Relaxed structures: VW3

Biaxial strain was applied to VW3 in the (010) plane. Positive strain is tensile. Indices refer to the conventional cell of the ordered crystal (Immm). On the cubic axes of the simpler crystal in which V and W aren't told apart, (010) is of the type {110}. The atoms and the rest of the lattice relaxed, so that the only stress is the imposed one.

VW3 (Immm), relaxed in PBEsol (VASP):
{"group": "Immm", "cell": {"a": 3.113, "b": 4.401, "c": 8.77}, "sites": [["V", "2a", 0, 0, 0], ["W", "2c", 0, 0, 0.5], ["W", "4j", 0, 0.5, 0.2514]]}

VW3 (Immm), -0.8% biaxial strain in the (010) plane, relaxed in r2SCAN (VASP):
{"group": "Immm", "cell": {"a": 3.105, "b": 4.458, "c": 8.749}, "sites": [["V", "2a", 0, 0, 0], ["W", "2c", 0, 0, 0.5], ["W", "4j", 0, 0.5, 0.2515]]}

VW3 (Immm), -0.8% biaxial strain in the (010) plane, relaxed in PBEsol (VASP):
{"group": "Immm", "cell": {"a": 3.088, "b": 4.434, "c": 8.7}, "sites": [["V", "2a", 0, 0, 0], ["W", "2c", 0, 0, 0.5], ["W", "4j", 0, 0.5, 0.2518]]}

VW3 (Immm), -1.6% biaxial strain in the (010) plane, relaxed in r2SCAN (VASP):
{"group": "Immm", "cell": {"a": 3.08, "b": 4.491, "c": 8.679}, "sites": [["V", "2a", 0, 0, 0], ["W", "2c", 0, 0, 0.5], ["W", "4j", 0, 0.5, 0.252]]}

VW3 (Immm), -1.6% biaxial strain in the (010) plane, relaxed in PBEsol (VASP):
{"group": "Immm", "cell": {"a": 3.063, "b": 4.467, "c": 8.63}, "sites": [["V", "2a", 0, 0, 0], ["W", "2c", 0, 0, 0.5], ["W", "4j", 0, 0.5, 0.2523]]}

VW3 (Immm), -2.4% biaxial strain in the (010) plane, relaxed in r2SCAN (VASP):
{"group": "Immm", "cell": {"a": 3.055, "b": 4.528, "c": 8.608}, "sites": [["V", "2a", 0, 0, 0], ["W", "2c", 0, 0, 0.5], ["W", "4j", 0, 0.5, 0.2525]]}

VW3 (Immm), -2.4% biaxial strain in the (010) plane, relaxed in PBEsol (VASP):
{"group": "Immm", "cell": {"a": 3.038, "b": 4.499, "c": 8.56}, "sites": [["V", "2a", 0, 0, 0], ["W", "2c", 0, 0, 0.5], ["W", "4j", 0, 0.5, 0.2528]]}

VW3 (Immm), -2.4% biaxial strain in the (010) plane, other dimensions held, relaxed in r2SCAN (VASP):
{"group": "Immm", "cell": {"a": 3.055, "b": 4.426, "c": 8.608}, "sites": [["V", "2a", 0, 0, 0], ["W", "2c", 0, 0, 0.5], ["W", "4j", 0, 0.5, 0.2523]]}

VW3 (Immm), -2.4% biaxial strain in the (010) plane, other dimensions held, relaxed in PBEsol (VASP):
{"group": "Immm", "cell": {"a": 3.038, "b": 4.401, "c": 8.56}, "sites": [["V", "2a", 0, 0, 0], ["W", "2c", 0, 0, 0.5], ["W", "4j", 0, 0.5, 0.2526]]}
